Relaxed structures: BeZn3Te4

In BeZn3Te4, every Te atom was replaced by S or Se. Each began in the structure of BeZn3Te4, and the atoms and the lattice relaxed within its symmetry.

BeZn3Te4 (I-42m), relaxed in r2SCAN (our DFT code):
{"group": "I-42m", "cell": {"a": 6.001, "c": 11.978}, "sites": [["Be", "2b", 0, 0, 0.5], ["Te", "8i", 0.2368, 0.2368, 0.6198], ["Zn", "2a", 0, 0, 0], ["Zn", "4d", 0, 0.5, 0.25]]}

BeZn3Te4 (I-42m), relaxed in SG4 (VASP):
{"group": "I-42m", "cell": {"a": 5.946, "c": 11.868}, "sites": [["Be", "2b", 0, 0, 0.5], ["Te", "8i", 0.2359, 0.2359, 0.6193], ["Zn", "2a", 0, 0, 0], ["Zn", "4d", 0, 0.5, 0.25]]}

BeZn3S4 (I-42m), relaxed in PBEsol (VASP):
{"group": "I-42m", "cell": {"a": 5.231, "c": 10.425}, "sites": [["Be", "2b", 0, 0, 0.5], ["S", "8i", 0.2326, 0.2326, 0.6178], ["Zn", "2a", 0, 0, 0], ["Zn", "4d", 0, 0.5, 0.25]]}

BeZn3S4 (I-42m), relaxed in SG4 (VASP):
{"group": "I-42m", "cell": {"a": 5.225, "c": 10.409}, "sites": [["Be", "2b", 0, 0, 0.5], ["S", "8i", 0.2322, 0.2322, 0.6176], ["Zn", "2a", 0, 0, 0], ["Zn", "4d", 0, 0.5, 0.25]]}

BeZn3Se4 (I-42m), relaxed in r2SCAN (our DFT code):
{"group": "I-42m", "cell": {"a": 5.542, "c": 11.049}, "sites": [["Be", "2b", 0, 0, 0.5], ["Se", "8i", 0.2342, 0.2342, 0.6185], ["Zn", "2a", 0, 0, 0], ["Zn", "4d", 0, 0.5, 0.25]]}

BeZn3Se4 (I-42m), relaxed in SG4 (VASP):
{"group": "I-42m", "cell": {"a": 5.508, "c": 10.983}, "sites": [["Be", "2b", 0, 0, 0.5], ["Se", "8i", 0.2334, 0.2334, 0.6181], ["Zn", "2a", 0, 0, 0], ["Zn", "4d", 0, 0.5, 0.25]]}
